BePb2Zn2Te5 (R3m)

BePb2Zn2Te5 was built from BeHg2Zn2Te5 (R3m; itself made from HgTe by substitution) by replacing Hg by Pb.

How was it computed?
r2SCAN: meta-GGA DFT (our DFT code), gave the structure
HSE06: hybrid DFT (our DFT code), relaxed for itself
PBEsol: plane-wave DFT (our DFT code), relaxed for itself

Computing times, on virtual CPUs of a shared Intel Xeon server
Method | k-points | One run
r2SCAN (our DFT code) | 6×6×6 | 2.7 min on 1 CPU
PBEsol (our DFT code) | 6×6×6 | 90 s on 1 CPU
r2SCAN+SOC (our DFT code) | 6×6×6 | 9.4 min on 2 CPUs
HISS (our DFT code) | 4×4×4 | 2.1 min on 6 CPUs
HSE06 (our DFT code) | 4×4×4 | 2.5 min on 8 CPUs
One run is the wall time to compute the 10-atom cell from scratch, at fixed geometry with those k-points, plus any analysis of its bands, orbitals and charges, which differs between methods. Semilocal runs correct the energies, forces and stresses of HISS (our DFT code) and HSE06 (our DFT code) for a coarse k-mesh, and a single run's time leaves them out.

A machine-learned potential finds that this structure, once disturbed, distorts and gains at least 61 meV per atom. Spin-orbit coupling is left out of the properties listed below, though the crystal holds Pb and Te. The HSE06 k-mesh is coarse, which can put its gap about 0.05 eV off.

Where are the atoms?
{"space_group": "R3m (No. 160, hexagonal axes)", "abc_angstrom": [4.302, 4.302, 61.998], "angles": [90, 90, 120], "sites": [["Be", "3a", 0, 0, 0.1988], ["Zn", "3a", 0, 0, 0.5869], ["Zn", "3a", 0, 0, 0.8119], ["Te", "3a", 0, 0, 0.9342], ["Te", "3a", 0, 0, 0.5429], ["Te", "3a", 0, 0, 0.1584], ["Te", "3a", 0, 0, 0.768], ["Te", "3a", 0, 0, 0.3517], ["Pb", "3a", 0, 0, 0.9903], ["Pb", "3a", 0, 0, 0.4068]]}

What does the calculation predict?
Band gap (eV): r2SCAN gives 0.28, HSE06 gives 0.58, PBEsol gives 0.09
Formation energy (eV/atom): r2SCAN gives −0.378, HSE06 gives −0.391, PBEsol gives −0.225
Volume per atom (Å³): r2SCAN gives 33.13, HSE06 gives 33.30, PBEsol gives 32.01
Harmonic-mean electron mass (m_e): HSE06 gives 0.527
Harmonic-mean hole mass (m_e): HSE06 gives 0.53

mBEEF in the program VASP has no result, as its relaxation didn't settle in 14 steps.

What is known of its stability?
At 0 K, r2SCAN finds a vibration that is very soft or unstable.